V2MoMn (Pmma)

The starting structure is a calculated one from the Alexandria database (agm005739999).

Method
Structure relaxed by r2SCAN in our DFT code. Also run on that structure: PBEsol+SOC (VASP). Relaxed separately: the hybrid HSE06 (our DFT code) and PBEsol (our DFT code).

Computing times, on virtual CPUs of a shared Intel Xeon server
Method | k-points | One run
r2SCAN (our DFT code) | 8×12×4 | 92 s on 1 CPU
PBEsol (our DFT code) | 8×12×4 | 68 s on 1 CPU
PBEsol+SOC (VASP) | 8×12×4 | not given
mBEEF (VASP) | 8×12×4 | not given
r2SCAN+rVV10 (our DFT code) | 8×12×4 | 77 s on 1 CPU
HSE12 (our DFT code) | 7×10×3 | 97 s on 4 CPUs
HSE06 (our DFT code) | 7×10×3 | 67 s on 4 CPUs
One run is the wall time to compute the 8-atom cell from scratch, at fixed geometry with those k-points, plus any analysis of its bands, orbitals and charges, which differs between methods.

The properties listed below are for a state with no moment on Mn. The formation energy's elemental references include antiferromagnetic fcc Mn. HSE06 tends to make a metal's bands too wide and its moments too large, so a GGA is often nearer to measurement. The density of states is a broadened average over interpolated bands, and can be 20% or more from the value at the Fermi level itself.

Structure
{"space_group": "Pmma (No. 51)", "abc_angstrom": [4.193, 2.959, 8.393], "angles": [90, 90, 90], "sites": [["V", "2e", 0.75, 0, 0.1127], ["V", "2e", 0.25, 0, 0.3647], ["Mn", "2f", 0.25, 0.5, 0.1175], ["Mo", "2f", 0.25, 0.5, 0.632]]}

Stability
At 0 K, PBEsol finds no imaginary vibration at the zone centre.

Properties
Property | r2SCAN | HSE06 | PBEsol | PBEsol+SOC
Formation energy (eV/atom) | −0.094 | 0.203 | −0.185 | n/a
Volume per atom (Å³) | 13.02 | 12.83 | 12.77 | n/a
Bulk modulus (GPa) | 243 | 255 | 249 | n/a
Density of states within 0.4 eV of E_F (states/eV per atom) | 0.58 | 0.45 | 0.62 | 0.64
Shear modulus (GPa) | 102 | n/a | 104 | n/a
Debye temperature from elasticity (K) | 505 | n/a | 507 | n/a

It has no band gap in r2SCAN, and the states at the Fermi level are mainly V d, Mn d and Mo d. It has none in HSE12 or HSE06 either.